Relaxed structures: PbTiO3

The amount of Sb in PbTiO3 was varied, by putting it in place of one Pb atom in cells of 40 and 20 atoms. In each cell the atoms and the lattice relaxed.

Sb substituting for Pb in PbTiO3 (P4mm), 12.5% Sb, spin-polarized, relaxed in PBE (VASP):
{"group": "I4mm", "cell": {"a": 10.903, "c": 9.418}, "sites": [["O", "8c", 0.1188, 0.1188, 0.7661], ["O", "8c", 0.125, 0.125, 0.2561], ["O", "8d", 0, 0.2527, 0.5184], ["O", "8d", 0, 0.2537, 0.0132], ["O", "16e", 0.1264, 0.3735, 0.2554], ["Pb", "2a", 0, 0, 0.4201], ["Pb", "4b", 0, 0.5, 0.427], ["Pb", "8c", 0.2494, 0.2494, 0.4275], ["Sb", "2a", 0, 0, 0.8825], ["Ti", "8d", 0, 0.2475, 0.1992], ["Ti", "8d", 0, 0.2572, 0.7045]]}

Sb substituting for Pb in PbTiO3 (P4mm), 25% Sb, spin-polarized, relaxed in PBE (VASP):
{"group": "I4mm", "cell": {"a": 7.71, "c": 9.425}, "sites": [["O", "8c", 0.2372, 0.2372, 0.5153], ["O", "8d", 0, 0.2359, 0.7722], ["O", "8d", 0, 0.2584, 0.2478], ["Pb", "2a", 0, 0, 0.4262], ["Pb", "4b", 0, 0.5, 0.4307], ["Sb", "2a", 0, 0, 0.8874], ["Ti", "8c", 0.2464, 0.2464, 0.2009]]}
